Relaxed structures: CdAs2

In CdAs2, one Cd atom in 16 was replaced by V, Cr or Pd. All runs used one cell of 48 atoms, in which the atoms and the lattice relaxed.

CdAs2 (I4122), relaxed in vdW-DF3-opt2 (Quantum ESPRESSO):
{"group": "I4_122", "cell": {"a": 8.037, "c": 4.745}, "sites": [["As", "8f", 0.0582, 0.25, 0.625], ["Cd", "4a", 0, 0, 0]]}

V substituting for Cd in CdAs2 (I4122), 1 in 16, spin-polarized, relaxed in r2SCAN (our DFT code):
{"group": "I222", "cell": {"a": 11.387, "b": 11.391, "c": 18.703}, "sites": [["As", "8k", 0.0904, 0.1536, 0.0895], ["As", "8k", 0.0927, 0.156, 0.3437], ["As", "8k", 0.0931, 0.3425, 0.2795], ["As", "8k", 0.0937, 0.3464, 0.0312], ["As", "8k", 0.0939, 0.3452, 0.5315], ["As", "8k", 0.0953, 0.1567, 0.5936], ["As", "8k", 0.0953, 0.3413, 0.7825], ["As", "8k", 0.0965, 0.1524, 0.8455], ["Cd", "2c", 0, 0, 0.5], ["Cd", "4i", 0, 0, 0.2497], ["Cd", "4j", 0, 0.5, 0.1261], ["Cd", "4j", 0, 0.5, 0.3732], ["Cd", "8k", 0.2472, 0.2433, 0.1855], ["Cd", "8k", 0.249, 0.249, 0.4381], ["V", "2a", 0, 0, 0]]}

V substituting for Cd in CdAs2 (I4122), 1 in 16, spin-polarized, relaxed in PBEsol (our DFT code):
{"group": "I222", "cell": {"a": 11.181, "b": 11.231, "c": 18.604}, "sites": [["As", "8k", 0.1465, 0.0989, 0.154], ["As", "8k", 0.1474, 0.0926, 0.9107], ["As", "8k", 0.1507, 0.4045, 0.9682], ["As", "8k", 0.1544, 0.4044, 0.469], ["As", "8k", 0.1548, 0.0948, 0.6558], ["As", "8k", 0.156, 0.097, 0.4067], ["As", "8k", 0.1562, 0.4047, 0.2221], ["As", "8k", 0.1586, 0.4033, 0.7158], ["Cd", "2c", 0, 0, 0.5], ["Cd", "4i", 0, 0, 0.2512], ["Cd", "4j", 0, 0.5, 0.1287], ["Cd", "4j", 0, 0.5, 0.3751], ["Cd", "8k", 0.2413, 0.2485, 0.8147], ["Cd", "8k", 0.2488, 0.2514, 0.0617], ["V", "2a", 0, 0, 0]]}

V substituting for Cd in CdAs2 (I4122), 1 in 16, spin-polarized, relaxed in HSE06 (our DFT code):
{"group": "I222", "cell": {"a": 11.401, "b": 11.472, "c": 18.628}, "sites": [["As", "8k", 0.0904, 0.1598, 0.0866], ["As", "8k", 0.0917, 0.1558, 0.3433], ["As", "8k", 0.092, 0.3414, 0.2802], ["As", "8k", 0.0933, 0.3515, 0.0312], ["As", "8k", 0.0935, 0.3429, 0.5315], ["As", "8k", 0.0949, 0.1543, 0.8473], ["As", "8k", 0.0951, 0.3386, 0.7823], ["As", "8k", 0.0951, 0.1563, 0.5938], ["Cd", "2c", 0, 0, 0.5], ["Cd", "4i", 0, 0, 0.2477], ["Cd", "4j", 0, 0.5, 0.1286], ["Cd", "4j", 0, 0.5, 0.3742], ["Cd", "8k", 0.246, 0.2443, 0.185], ["Cd", "8k", 0.2492, 0.2455, 0.4384], ["V", "2a", 0, 0, 0]]}

Cr substituting for Cd in CdAs2 (I4122), 1 in 16, spin-polarized, relaxed in r2SCAN (our DFT code):
{"group": "I222", "cell": {"a": 11.364, "b": 11.369, "c": 18.781}, "sites": [["As", "8k", 0.1519, 0.085, 0.9083], ["As", "8k", 0.1546, 0.4059, 0.9686], ["As", "8k", 0.1547, 0.1002, 0.1571], ["As", "8k", 0.1559, 0.4032, 0.719], ["As", "8k", 0.156, 0.0918, 0.656], ["As", "8k", 0.1566, 0.407, 0.4683], ["As", "8k", 0.1568, 0.0964, 0.4066], ["As", "8k", 0.1572, 0.4072, 0.2202], ["Cd", "2c", 0, 0, 0.5], ["Cd", "4i", 0, 0, 0.25], ["Cd", "4j", 0, 0.5, 0.1264], ["Cd", "4j", 0, 0.5, 0.3743], ["Cd", "8k", 0.2421, 0.2456, 0.8149], ["Cd", "8k", 0.2497, 0.2487, 0.5619], ["Cr", "2a", 0, 0, 0]]}

Cr substituting for Cd in CdAs2 (I4122), 1 in 16, spin-polarized, relaxed in PBEsol (our DFT code):
{"group": "I222", "cell": {"a": 11.216, "b": 11.226, "c": 18.587}, "sites": [["As", "8k", 0.1487, 0.0856, 0.9093], ["As", "8k", 0.1516, 0.1028, 0.1568], ["As", "8k", 0.1519, 0.4042, 0.9684], ["As", "8k", 0.1544, 0.0935, 0.6559], ["As", "8k", 0.1549, 0.4053, 0.4682], ["As", "8k", 0.155, 0.4016, 0.7186], ["As", "8k", 0.1556, 0.0983, 0.4067], ["As", "8k", 0.1559, 0.405, 0.2209], ["Cd", "2c", 0, 0, 0.5], ["Cd", "4i", 0, 0, 0.2501], ["Cd", "4j", 0, 0.5, 0.1274], ["Cd", "4j", 0, 0.5, 0.3741], ["Cd", "8k", 0.2395, 0.2453, 0.8156], ["Cd", "8k", 0.2495, 0.2486, 0.5615], ["Cr", "2a", 0, 0, 0]]}

Cr substituting for Cd in CdAs2 (I4122), 1 in 16, spin-polarized, relaxed in HSE06 (our DFT code):
{"group": "I222", "cell": {"a": 11.374, "b": 11.382, "c": 18.796}, "sites": [["As", "8k", 0.1531, 0.085, 0.9076], ["As", "8k", 0.1552, 0.4063, 0.9687], ["As", "8k", 0.1554, 0.0995, 0.1572], ["As", "8k", 0.1562, 0.4038, 0.7192], ["As", "8k", 0.1566, 0.0914, 0.656], ["As", "8k", 0.1572, 0.0959, 0.4065], ["As", "8k", 0.1572, 0.4074, 0.4682], ["As", "8k", 0.1574, 0.4077, 0.22], ["Cd", "2c", 0, 0, 0.5], ["Cd", "4i", 0, 0, 0.2501], ["Cd", "4j", 0, 0.5, 0.1262], ["Cd", "4j", 0, 0.5, 0.3743], ["Cd", "8k", 0.243, 0.2458, 0.8146], ["Cd", "8k", 0.2497, 0.2488, 0.5619], ["Cr", "2a", 0, 0, 0]]}

Pd substituting for Cd in CdAs2 (I4122), 1 in 16, relaxed in r2SCAN (our DFT code):
{"group": "I222", "cell": {"a": 11.341, "b": 11.353, "c": 18.772}, "sites": [["As", "8k", 0.1471, 0.0736, 0.9103], ["As", "8k", 0.1534, 0.4056, 0.9686], ["As", "8k", 0.1545, 0.4001, 0.7198], ["As", "8k", 0.1555, 0.1074, 0.1589], ["As", "8k", 0.1558, 0.0896, 0.6559], ["As", "8k", 0.1575, 0.0986, 0.4069], ["As", "8k", 0.158, 0.4085, 0.2212], ["As", "8k", 0.1582, 0.4084, 0.4676], ["Cd", "2c", 0, 0, 0.5], ["Cd", "4i", 0, 0, 0.2494], ["Cd", "4j", 0, 0.5, 0.1272], ["Cd", "4j", 0, 0.5, 0.3738], ["Cd", "8k", 0.2367, 0.2417, 0.8169], ["Cd", "8k", 0.2494, 0.2479, 0.5613], ["Pd", "2a", 0, 0, 0]]}

Pd substituting for Cd in CdAs2 (I4122), 1 in 16, relaxed in PBEsol (our DFT code):
{"group": "I222", "cell": {"a": 11.204, "b": 11.212, "c": 18.59}, "sites": [["As", "8k", 0.0741, 0.146, 0.0894], ["As", "8k", 0.0909, 0.1539, 0.344], ["As", "8k", 0.0932, 0.3443, 0.0327], ["As", "8k", 0.0942, 0.3434, 0.2786], ["As", "8k", 0.0962, 0.3486, 0.5314], ["As", "8k", 0.1008, 0.1561, 0.593], ["As", "8k", 0.1014, 0.3471, 0.7798], ["As", "8k", 0.1103, 0.1542, 0.841], ["Cd", "2c", 0, 0, 0.5], ["Cd", "4i", 0, 0, 0.2486], ["Cd", "4j", 0, 0.5, 0.1268], ["Cd", "4j", 0, 0.5, 0.3725], ["Cd", "8k", 0.2412, 0.2341, 0.1825], ["Cd", "8k", 0.2476, 0.2468, 0.4391], ["Pd", "2a", 0, 0, 0]]}

Pd substituting for Cd in CdAs2 (I4122), 1 in 16, relaxed in vdW-DF3-opt2 (Quantum ESPRESSO):
{"group": "I222", "cell": {"a": 11.316, "b": 11.321, "c": 18.936}, "sites": [["As", "8k", 0.075, 0.146, 0.0893], ["As", "8k", 0.0913, 0.1539, 0.344], ["As", "8k", 0.0935, 0.3447, 0.0325], ["As", "8k", 0.0945, 0.3436, 0.2785], ["As", "8k", 0.0964, 0.3488, 0.5315], ["As", "8k", 0.1009, 0.1557, 0.5932], ["As", "8k", 0.1013, 0.3472, 0.7801], ["As", "8k", 0.1098, 0.1536, 0.8412], ["Cd", "2c", 0, 0, 0.5], ["Cd", "4i", 0, 0, 0.249], ["Cd", "4j", 0, 0.5, 0.1266], ["Cd", "4j", 0, 0.5, 0.3724], ["Cd", "8k", 0.2416, 0.2333, 0.1827], ["Cd", "8k", 0.2478, 0.2477, 0.439], ["Pd", "2a", 0, 0, 0]]}

Pd substituting for Cd in CdAs2 (I4122), 1 in 16, relaxed in HSE06 (our DFT code):
{"group": "I222", "cell": {"a": 11.344, "b": 11.367, "c": 18.771}, "sites": [["As", "8k", 0.1475, 0.0719, 0.9101], ["As", "8k", 0.1538, 0.4062, 0.9686], ["As", "8k", 0.155, 0.4006, 0.72], ["As", "8k", 0.1558, 0.1078, 0.1591], ["As", "8k", 0.1562, 0.089, 0.6558], ["As", "8k", 0.1579, 0.0984, 0.4069], ["As", "8k", 0.1585, 0.4089, 0.2212], ["As", "8k", 0.1592, 0.409, 0.4674], ["Cd", "2c", 0, 0, 0.5], ["Cd", "4i", 0, 0, 0.2495], ["Cd", "4j", 0, 0.5, 0.1272], ["Cd", "4j", 0, 0.5, 0.3737], ["Cd", "8k", 0.2362, 0.2413, 0.817], ["Cd", "8k", 0.2497, 0.2477, 0.5611], ["Pd", "2a", 0, 0, 0]]}
